Relaxed structures: Zn2SnSiAs4

In Zn2SnSiAs4, a fraction x of the Zn atoms was replaced by Cu. Every composition used one cell of 8 atoms with 2 of these sites, and the atoms and the lattice relaxed.

Zn2SnSiAs4 (I-42m), relaxed in LDA (VASP):
{"group": "I-42m", "cell": {"a": 5.656, "c": 11.284}, "sites": [["As", "8i", 0.2299, 0.2299, 0.6323], ["Si", "2b", 0, 0, 0.5], ["Sn", "2a", 0, 0, 0], ["Zn", "4d", 0, 0.5, 0.25]]}

ZnCuSnSiAs4 (I-4), relaxed in PBEsol (our DFT code):
{"group": "I-4", "cell": {"a": 5.557, "c": 11.577}, "sites": [["As", "8g", 0.2225, 0.2379, 0.6329], ["Cu", "2d", 0, 0.5, 0.75], ["Si", "2b", 0, 0, 0.5], ["Sn", "2a", 0, 0, 0], ["Zn", "2c", 0, 0.5, 0.25]]}

ZnCuSnSiAs4 (I-4), relaxed in LDA (VASP):
{"group": "I-4", "cell": {"a": 5.525, "c": 11.488}, "sites": [["As", "8g", 0.2229, 0.238, 0.6337], ["Cu", "2d", 0, 0.5, 0.75], ["Si", "2b", 0, 0, 0.5], ["Sn", "2a", 0, 0, 0], ["Zn", "2c", 0, 0.5, 0.25]]}

ZnCuSnSiAs4 (I-4), relaxed in HSE06 (our DFT code):
{"group": "I-4", "cell": {"a": 5.556, "c": 11.81}, "sites": [["As", "8g", 0.2232, 0.2378, 0.6295], ["Cu", "2d", 0, 0.5, 0.75], ["Si", "2b", 0, 0, 0.5], ["Sn", "2a", 0, 0, 0], ["Zn", "2c", 0, 0.5, 0.25]]}

Cu2SnSiAs4 (I-42m), relaxed in PBEsol (our DFT code):
{"group": "I-42m", "cell": {"a": 5.447, "c": 11.678}, "sites": [["As", "8i", 0.2307, 0.2307, 0.6349], ["Cu", "4d", 0, 0.5, 0.25], ["Si", "2b", 0, 0, 0.5], ["Sn", "2a", 0, 0, 0]]}

Cu2SnSiAs4 (I-42m), relaxed in LDA (VASP):
{"group": "I-42m", "cell": {"a": 5.416, "c": 11.592}, "sites": [["As", "8i", 0.2309, 0.2309, 0.6357], ["Cu", "4d", 0, 0.5, 0.25], ["Si", "2b", 0, 0, 0.5], ["Sn", "2a", 0, 0, 0]]}

Cu2SnSiAs4 (I-42m), relaxed in HSE06 (our DFT code):
{"group": "I-42m", "cell": {"a": 5.408, "c": 12.091}, "sites": [["As", "8i", 0.2311, 0.2311, 0.6301], ["Cu", "4d", 0, 0.5, 0.25], ["Si", "2b", 0, 0, 0.5], ["Sn", "2a", 0, 0, 0]]}

Cu2SnSiAs4 (I-42m), relaxed in HISS (our DFT code):
{"group": "I-42m", "cell": {"a": 5.372, "c": 12.089}, "sites": [["As", "8i", 0.2315, 0.2315, 0.6289], ["Cu", "4d", 0, 0.5, 0.25], ["Si", "2b", 0, 0, 0.5], ["Sn", "2a", 0, 0, 0]]}
